Relaxed structures: Au5Zn4Ge

In Au5Zn4Ge, every Ge atom was replaced by Si, Sn or Pb. Each began in the structure of Au5Zn4Ge, and the atoms and the lattice relaxed within its symmetry.

Au5Zn4Ge (P4/mmm), relaxed in r2SCAN:
{"group": "P4/mmm", "cell": {"a": 3.183, "c": 15.946}, "sites": [["Au", "1a", 0, 0, 0], ["Au", "2g", 0, 0, 0.1937], ["Au", "2g", 0, 0, 0.3866], ["Ge", "1d", 0.5, 0.5, 0.5], ["Zn", "2h", 0.5, 0.5, 0.0962], ["Zn", "2h", 0.5, 0.5, 0.2901]]}

Au5Zn4Ge (P4/mmm), relaxed in PBEsol:
{"group": "P4/mmm", "cell": {"a": 3.168, "c": 15.753}, "sites": [["Au", "1a", 0, 0, 0], ["Au", "2g", 0, 0, 0.1942], ["Au", "2g", 0, 0, 0.388], ["Ge", "1d", 0.5, 0.5, 0.5], ["Zn", "2h", 0.5, 0.5, 0.0965], ["Zn", "2h", 0.5, 0.5, 0.291]]}

Au5Zn4Si (P4/mmm), unstable to distortion according to a learned potential, relaxed in PBEsol:
{"group": "P4/mmm", "cell": {"a": 3.264, "c": 14.579}, "sites": [["Au", "1a", 0, 0, 0], ["Au", "2g", 0, 0, 0.199], ["Au", "2g", 0, 0, 0.3991], ["Si", "1d", 0.5, 0.5, 0.5], ["Zn", "2h", 0.5, 0.5, 0.099], ["Zn", "2h", 0.5, 0.5, 0.2977]]}

Au5Zn4Sn (P4/mmm), unstable to distortion according to a learned potential, relaxed in PBEsol:
{"group": "P4/mmm", "cell": {"a": 3.174, "c": 16.38}, "sites": [["Au", "1a", 0, 0, 0], ["Au", "2g", 0, 0, 0.1861], ["Au", "2g", 0, 0, 0.3711], ["Sn", "1d", 0.5, 0.5, 0.5], ["Zn", "2h", 0.5, 0.5, 0.0926], ["Zn", "2h", 0.5, 0.5, 0.2797]]}

Au5Zn4Pb (P4/mmm), unstable to distortion according to a learned potential, relaxed in PBEsol:
{"group": "P4/mmm", "cell": {"a": 3.187, "c": 16.617}, "sites": [["Au", "1a", 0, 0, 0], ["Au", "2g", 0, 0, 0.1814], ["Au", "2g", 0, 0, 0.3611], ["Pb", "1d", 0.5, 0.5, 0.5], ["Zn", "2h", 0.5, 0.5, 0.0904], ["Zn", "2h", 0.5, 0.5, 0.2748]]}

Au5Zn4Pb (P4/mmm), held on the lattice of Au5Zn4Ge, relaxed in r2SCAN:
{"group": "P4/mmm", "cell": {"a": 3.183, "c": 15.946}, "sites": [["Au", "1a", 0, 0, 0], ["Au", "2g", 0, 0, 0.1828], ["Au", "2g", 0, 0, 0.3645], ["Pb", "1d", 0.5, 0.5, 0.5], ["Zn", "2h", 0.5, 0.5, 0.0913], ["Zn", "2h", 0.5, 0.5, 0.2764]]}

Au5Zn4Pb (P4/mmm), held on the lattice of Au5Zn4Ge, relaxed in PBEsol:
{"group": "P4/mmm", "cell": {"a": 3.168, "c": 15.758}, "sites": [["Au", "1a", 0, 0, 0], ["Au", "2g", 0, 0, 0.1834], ["Au", "2g", 0, 0, 0.3658], ["Pb", "1d", 0.5, 0.5, 0.5], ["Zn", "2h", 0.5, 0.5, 0.0917], ["Zn", "2h", 0.5, 0.5, 0.2772]]}
